Relaxed structures: TiNi3

Films of TiNi3 with (0001) faces were cut to different thicknesses. Each has the bulk's composition, and bare surfaces. The in-plane lattice was held at the bulk's, and all atoms relaxed.

TiNi3 (P63/mmc), relaxed in PBEsol (VASP):
{"group": "P6_3/mmc", "cell": {"a": 5.03, "c": 8.209}, "sites": [["Ni", "6g", 0, 0.5, 0], ["Ni", "6h", 0.1719, 0.3438, 0.75], ["Ti", "2a", 0, 0, 0], ["Ti", "2c", "1/3", "2/3", 0.25]]}

The (0001) surface of TiNi3 (P63/mmc), 6.2 Å film, relaxed in PBEsol (VASP):
12
Lattice="5.0299 0 0 -2.515 4.356 0 0 0 17.1034" pbc="T T F"
Ni -1.24 2.188 6.537
Ni 1.24 2.188 6.537
Ni 0 4.336 6.537
Ti 0 0 6.586
Ni 1.285 0.742 8.552
Ni 3.745 0.742 8.552
Ti 0 2.904 8.552
Ni 2.515 2.872 8.552
Ti 0 0 10.517
Ni -1.24 2.188 10.566
Ni 1.24 2.188 10.566
Ni 0 4.336 10.566

The (0001) surface of TiNi3 (P63/mmc), 10.3 Å film, relaxed in PBEsol (VASP):
20
Lattice="5.0299 0 0 -2.515 4.356 0 0 0 21.2069" pbc="T T F"
Ni -1.24 2.188 6.531
Ni 1.24 2.188 6.531
Ni 0 4.336 6.531
Ti 0 0 6.6
Ti 0 2.904 8.487
Ni 1.292 0.746 8.564
Ni 3.738 0.746 8.564
Ni 2.515 2.864 8.564
Ti 0 0 10.603
Ni 2.515 0 10.603
Ni -1.257 2.178 10.603
Ni 1.257 2.178 10.603
Ni 0 1.492 12.643
Ni -1.223 3.61 12.643
Ni 1.223 3.61 12.643
Ti 2.515 1.452 12.72
Ti 0 0 14.606
Ni 2.515 0.02 14.676
Ni 1.275 2.168 14.676
Ni 3.755 2.168 14.676

The (0001) surface of TiNi3 (P63/mmc), 14.4 Å film, relaxed in PBEsol (VASP):
28
Lattice="5.0299 0 0 -2.515 4.356 0 0 0 25.3103" pbc="T T F"
Ni -1.242 2.187 6.532
Ni 1.242 2.187 6.532
Ni 0 4.338 6.532
Ti 0 0 6.602
Ti 0 2.904 8.472
Ni 1.291 0.746 8.57
Ni 3.738 0.746 8.57
Ni 2.515 2.865 8.57
Ti 0 0 10.609
Ni -1.256 2.179 10.608
Ni 1.256 2.179 10.608
Ni 0 4.355 10.608
Ni 0 1.499 12.655
Ti 2.515 1.452 12.655
Ni -1.217 3.607 12.655
Ni 1.217 3.607 12.655
Ti 0 0 14.701
Ni -1.256 2.179 14.702
Ni 1.256 2.179 14.702
Ni 0 4.355 14.702
Ni 1.291 0.746 16.741
Ni 3.738 0.746 16.741
Ni 2.515 2.865 16.741
Ti 0 2.904 16.838
Ti 0 0 18.709
Ni -1.242 2.187 18.778
Ni 1.242 2.187 18.778
Ni 0 4.338 18.778

The (0001) surface of TiNi3 (P63/mmc), 18.5 Å film, relaxed in PBEsol (VASP):
36
Lattice="5.0299 0 0 -2.515 4.356 0 0 0 29.4137" pbc="T T F"
Ni -1.242 2.187 6.532
Ni 1.242 2.187 6.532
Ni 0 4.339 6.532
Ti 0 0 6.603
Ti 0 2.904 8.465
Ni 1.291 0.746 8.572
Ni 3.738 0.746 8.572
Ni 2.515 2.865 8.572
Ti 0 0 10.607
Ni -1.256 2.179 10.61
Ni 1.256 2.179 10.61
Ni 0 4.354 10.61
Ti 2.515 1.452 12.639
Ni 0 1.499 12.66
Ni -1.217 3.607 12.66
Ni 1.217 3.607 12.66
Ti 0 0 14.707
Ni 2.515 0 14.707
Ni -1.257 2.178 14.707
Ni 1.257 2.178 14.707
Ni 1.298 0.749 16.753
Ni 3.732 0.749 16.753
Ti 0 2.904 16.775
Ni 2.515 2.858 16.753
Ti 0 0 18.807
Ni 2.515 0.002 18.804
Ni 1.259 2.177 18.804
Ni 3.771 2.177 18.804
Ni 0 1.491 20.841
Ni -1.224 3.61 20.841
Ni 1.224 3.61 20.841
Ti 2.515 1.452 20.949
Ti 0 0 22.811
Ni 2.515 0.017 22.881
Ni 1.273 2.169 22.881
Ni 3.757 2.169 22.881
